SiSb2 (Pa-3)

SiSb2 was modelled from SiP2 (Pa-3) by replacing P by Sb.

How was it computed?
Structure relaxed by PBEsol in the program VASP. Relaxed separately: the machine-learned potential PET-OMAD-S, rSCAN (VASP) and LDA (GPAW).

Computing times, on virtual CPUs of a shared server
Method | k-points | One run
PBEsol (VASP) | 5×5×5 | not given
LDA (GPAW) | 5×5×5 | 2.4 min on 2 CPUs
rSCAN (VASP) | 5×5×5 | not given
PET-OMAD-S | n/a | under 1 s on 1 CPU
One run is the wall time to compute the 12-atom cell from scratch, at fixed geometry with those k-points, plus any analysis of its bands, orbitals and charges, which differs between methods.

The density of states is a broadened average over interpolated bands, and can be 20% or more from the value at the Fermi level itself. PBEsol: This metal's shear constants change too much with the k-mesh or smearing to give.

Where are the atoms?
data_SiSb2
_symmetry_space_group_name_H-M 'Pa-3'
_symmetry_Int_Tables_number 205
_cell_length_a 6.635
_cell_length_b 6.635
_cell_length_c 6.635
_cell_angle_alpha 90
_cell_angle_beta 90
_cell_angle_gamma 90
loop_
_atom_site_label
_atom_site_fract_x
_atom_site_fract_y
_atom_site_fract_z
Si1 0 0 0
Sb1 0.3757 0.3757 0.3757

What is known of its stability?
At 0 K, PBEsol finds no imaginary vibration at the zone centre. In PBEsol it is unstable against its elements.

What does the calculation predict?
Property | PBEsol | PET-OMAD-S | rSCAN | LDA
Formation energy (eV/atom) | 0.188 | 0.203 | 0.281 | 0.187
Volume per atom (Å³) | 24.34 | 24.26 | 25.06 | 23.71
Bulk modulus (GPa) | 64 | 61 | n/a | n/a
Density of states within 0.4 eV of E_F (states/eV per atom) | 0.41 | n/a | 0.39 | 0.40
Highest phonon at Γ (cm⁻¹) | 256 | 251 | n/a | n/a

It has no band gap in PBEsol, and the states at the Fermi level are mainly Sb p.